CrNbTe2O10 (P4)

This crystal was derived from CrNbS2O10 (P4; itself made from VSO5 by substitution) by replacing S by Te.

Method
We optimised the atoms and lattice with plane-wave PBEsol in GPAW, keeping the symmetry. For comparison we relaxed it with the machine-learned potential CHGNet 0.3.0.

Computing times, on virtual CPUs of a shared server
Method | k-points | One run
PBEsol (GPAW) | 5×5×9 | 2.7 min on 8 CPUs
LAK (VASP) | 5×5×9 | not given
CHGNet 0.3.0 | n/a | under 1 s on 1 CPU
One run is the wall time to compute the 14-atom cell from scratch, at fixed geometry with those k-points, plus any analysis of its bands, orbitals and charges, which differs between methods.

An atom moved by 0.9 Å as the cell relaxed, so its bonds may not be those that it was built with. The properties listed below are for a state with no moment on Cr. The density of states is a broadened average over interpolated bands, and can be 20% or more from the value at the Fermi level itself.

Structure
data_CrNbTe2O10
_symmetry_space_group_name_H-M 'P4'
_symmetry_Int_Tables_number 75
_cell_length_a 6.743
_cell_length_b 6.743
_cell_length_c 3.916
_cell_angle_alpha 90
_cell_angle_beta 90
_cell_angle_gamma 90
loop_
_atom_site_label
_atom_site_fract_x
_atom_site_fract_y
_atom_site_fract_z
O1 0.1172 0.2328 0.3135
O2 0 0 0.8154
O3 0.5 0.5 0.2137
O4 0.456 0.2029 0.7149
Te1 0 0.5 0.3834
Cr1 0 0 0.4161
Nb1 0.5 0.5 0.6745

Properties
Property | PBEsol | CHGNet 0.3.0
Formation energy (eV/atom) | −1.500 | n/a
Volume per atom (Å³) | 12.72 | 14.60
Density of states within 0.4 eV of E_F (states/eV per atom) | 0.18 | n/a

It has no band gap in PBEsol, and the states at the Fermi level are mainly O p.

Stability
At 0 K, CHGNet 0.3.0 finds it unstable, with imaginary vibration at the zone centre (down to 106i cm⁻¹).